BaSrGa4O8 (F-43m)

BaSrGa4O8 was built from SrSc2O4 (Fd-3m) by replacing Sc by Ga, then replacing 50% of the Sr by Ba in an ordered pattern.

Structure relaxed by r2SCAN in our DFT code. Also run on that structure: the hybrid HSE06 (our DFT code). Relaxed separately: PBEsol (our DFT code).

Computing times, on virtual CPUs of a shared AMD EPYC server
Method | k-points | One run
r2SCAN (our DFT code) | 5×5×5 | 34 s on 1 CPU
PBEsol (our DFT code) | 5×5×5 | 23 s on 1 CPU
r2SCAN+D4 (our DFT code) | 5×5×5 | 16 s on 1 CPU
LMBJ (VASP) | 5×5×5 | not given
HSE06 (our DFT code) | 3×3×3 | 49 s on 1 CPU
HISS (our DFT code) | 3×3×3 | 56 s on 1 CPU
One run is the wall time to compute the 14-atom cell from scratch, at fixed geometry with those k-points, plus any analysis of its bands, orbitals and charges, which differs between methods.

A machine-learned potential finds that this structure, once disturbed, distorts and gains at least 141 meV per atom.

The crystal is cubic (F-43m). Its primitive cell in POSCAR format:
BaSrGa4O8
1.0
0 4.4966 4.4966
4.4966 0 4.4966
4.4966 4.4966 0
O Ga Ba Sr
8 4 1 1
Direct
0.9004 0.9004 0.9004
0.3526 0.3526 0.3526
0.942 0.3526 0.3526
0.2987 0.9004 0.9004
0.9004 0.9004 0.2987
0.3526 0.3526 0.942
0.3526 0.942 0.3526
0.9004 0.2987 0.9004
0.1248 0.1248 0.1248
0.6256 0.1248 0.1248
0.1248 0.1248 0.6256
0.1248 0.6256 0.1248
0.75 0.75 0.75
0.5 0.5 0.5

At 0 K, r2SCAN finds no imaginary vibration at the zone centre, though the machine-learned potential SevenNet-l3i5 finds it unstable, with imaginary vibration at the zone centre (down to 126i cm⁻¹).

Band gap (eV): r2SCAN gives 2.18, HSE06 gives 3.21, PBEsol gives 1.57
Formation energy (eV/atom): r2SCAN gives −2.149, PBEsol gives −2.033
Volume per atom (Å³): r2SCAN gives 12.99, PBEsol gives 12.97
Mean static permittivity: r2SCAN gives 13.8, PBEsol gives 14.0

In r2SCAN the gap is indirect; the valence edge is mainly O p. The hybrid HISS in our DFT code disagrees on the band gap, giving 4.11 eV. LMBJ in the program VASP disagrees on the band gap, giving 4.07 eV.